Relaxed structures: MoCoGa

Films of MoCoGa were cut with (100) or (110) faces. Each has the bulk's composition, and bare surfaces. The in-plane lattice was held at the bulk's, and all atoms relaxed.

The (100) surface of MoCoGa (I4mm), 11.0 Å film, spin-polarized, relaxed in r2SCAN:
24
Lattice="2.7989 0 0 0 10.0242 0 0 0 22.659" pbc="T T F"
Co 1.399 1.383 6.411
Ga 1.399 8.262 6.434
Mo 1.399 5.057 6.629
Ga 0 2.992 7.61
Co 0 6.79 7.762
Mo 0 10.012 7.897
Mo 1.399 5.003 9.14
Co 1.399 1.683 9.248
Ga 1.399 8.113 9.276
Mo 0 0.025 10.616
Ga 0 3.129 10.613
Co 0 6.626 10.627
Co 1.399 1.614 12.032
Mo 1.399 5.037 12.043
Ga 1.399 8.141 12.046
Ga 0 3.101 13.383
Co 0 6.695 13.411
Mo 0 10.015 13.519
Mo 1.399 5 14.763
Co 1.399 1.778 14.897
Ga 1.399 8.004 15.049
Mo 0 0.045 16.03
Ga 0 3.25 16.225
Co 0 6.396 16.248

The (100) surface of MoCoGa (I4mm), 11.0 Å film, spin-polarized, relaxed in PBEsol:
24
Lattice="2.7596 0 0 0 10.1202 0 0 0 22.659" pbc="T T F"
Ga 1.38 8.264 6.487
Co 1.38 1.484 6.635
Mo 1.38 5.138 6.697
Ga 0 3.099 7.697
Co 0 6.82 7.9
Mo 0 10.07 7.881
Mo 1.38 5.107 9.212
Co 1.38 1.586 9.267
Ga 1.38 8.217 9.323
Ga 0 3.151 10.542
Co 0 6.726 10.692
Mo 0 10.098 10.658
Co 1.38 1.666 11.967
Mo 1.38 5.038 12.001
Ga 1.38 8.212 12.117
Ga 0 3.157 13.336
Mo 0 0.047 13.448
Co 0 6.646 13.392
Co 1.38 1.759 14.759
Mo 1.38 5.01 14.778
Ga 1.38 8.159 14.962
Mo 0 0.078 15.962
Co 0 6.544 16.024
Ga 0 3.204 16.172

The (110) surface of MoCoGa (I4mm), 13.7 Å film, spin-polarized, relaxed in r2SCAN:
21
Lattice="5.3885 -0.0428 0 -1.4245 3.6931 0 0 0 24.7085" pbc="T T F"
Ga 2.14 2.947 6.19
Co 1.516 0.585 6.44
Mo -0.645 1.872 6.532
Ga 2.904 1.12 8.369
Co 0.83 2.442 8.405
Mo 3.951 3.645 8.361
Co 1.526 0.588 10.353
Mo -0.713 1.846 10.384
Ga 2.185 2.964 10.38
Ga 2.882 1.112 12.354
Co 0.81 2.434 12.354
Mo 3.962 3.65 12.354
Mo -0.713 1.846 14.324
Ga 2.185 2.964 14.329
Co 1.526 0.588 14.355
Ga 2.904 1.12 16.34
Co 0.83 2.442 16.304
Mo 3.951 3.645 16.348
Mo -0.645 1.872 18.177
Co 1.516 0.585 18.268
Ga 2.14 2.947 18.519

The (110) surface of MoCoGa (I4mm), 13.7 Å film, spin-polarized, relaxed in PBEsol:
21
Lattice="5.4233 0.0004 0 -1.4045 3.6412 0 0 0 24.7085" pbc="T T F"
Ga 2.16 2.925 6.236
Mo -0.621 1.852 6.583
Co 1.552 0.598 6.687
Ga 2.965 1.144 8.435
Mo 4.003 3.635 8.42
Co 0.817 2.406 8.475
Co 1.528 0.589 10.4
Mo 4.715 1.819 10.415
Ga 2.231 2.952 10.399
Ga 2.924 1.128 12.354
Co 0.829 2.411 12.354
Mo 4.011 3.639 12.354
Co 1.528 0.589 14.309
Mo 4.715 1.819 14.294
Ga 2.231 2.952 14.309
Co 0.817 2.406 16.234
Ga 2.965 1.144 16.274
Mo 4.003 3.635 16.288
Co 1.552 0.598 18.021
Mo -0.621 1.852 18.125
Ga 2.16 2.925 18.473
